BaCuTe2 (I-4m2)

The starting structure is a calculated one from the Alexandria database (agm003185921).

Structure relaxed by PBEsol in our DFT code. Relaxed separately: the machine-learned potential SevenNet-l3i5.

Computing times, on virtual CPUs of a shared AMD EPYC server
Method | k-points | One run
PBEsol (our DFT code) | 9×9×9 | 40 s on 1 CPU
r2SCAN (our DFT code) | 9×9×9 | 39 s on 1 CPU
SCAN+rVV10 (VASP) | 9×9×9 | not given
HSE06 (VASP) | 8×8×8 | not given
SevenNet-l3i5 | n/a | under 1 s on 1 CPU
One run is the wall time to compute the 4-atom cell from scratch, at fixed geometry with those k-points, plus any analysis of its bands, orbitals and charges, which differs between methods. HSE06 (VASP) takes its exact exchange from every second k-point along each axis.

The plasma energy is the unscreened one, from the bands' slopes on the Fermi surface, which was sampled on a fine grid of its own, and not on the k-mesh. It is not the plasmon's energy, which is shifted by transitions between bands. Among metals that have been measured, Drude fits to optical data mostly come within 10% of such values for simple and noble metals. They are up to about 40% lower for transition metals and their compounds, and lower still for strongly correlated ones. The mean over directions is a root mean square, and can be far from the value in any one direction: here the values in the basal plane and along c differ by a factor of up to 1.6. The product ρλ of resistivity and mean free path follows from the Fermi surface alone, which was sampled on a fine grid of its own, and not on the k-mesh. It assumes one mean free path λ for all electrons, and gives neither ρ nor λ by itself. The smaller it is, the less resistivity a thin film's or wire's surfaces add. As a guide to real films it is rough: among metals that have been measured, fits to resistivity against thickness match it for some, and are larger for most, at times tenfold. The mean over directions is a harmonic one, and can be far from the value in any one direction: here the values in the basal plane and along c differ by a factor of up to 2.4.

Formation energy (eV/atom): PBEsol gives −0.857, SevenNet-l3i5 gives −0.902
Volume per atom (Å³): PBEsol gives 28.99, SevenNet-l3i5 gives 30.69
Drude plasma energy (mean over directions), in eV: PBEsol gives 3.18
Resistivity times mean free path, ρλ (mean over directions), in 10⁻¹⁶ Ω m²: PBEsol gives 24.3

It has no band gap in PBEsol, and the states at the Fermi level are mainly Te p. It has none in HSE06 either.

At 0 K, PBEsol finds an imaginary vibration in a supercell of 108 atoms, which may only come from too few k-points, though PBEsol in the program VASP finds no imaginary vibration at the zone centre.

The crystal is tetragonal (I-4m2). Its primitive cell in JSON:
{"lattice_angstrom": [[-4.4464, 0.0, 0.0], [0.0, 4.4464, 0.0], [2.2232, -2.2232, -5.8652]], "species": ["Cu", "Te", "Te", "Ba"], "fractional": [[0.25, 0.75, 0.5], [0.6424, 0.6424, 0.2847], [0.3576, 0.3576, 0.7153], [0.0, 0.0, 0.0]]}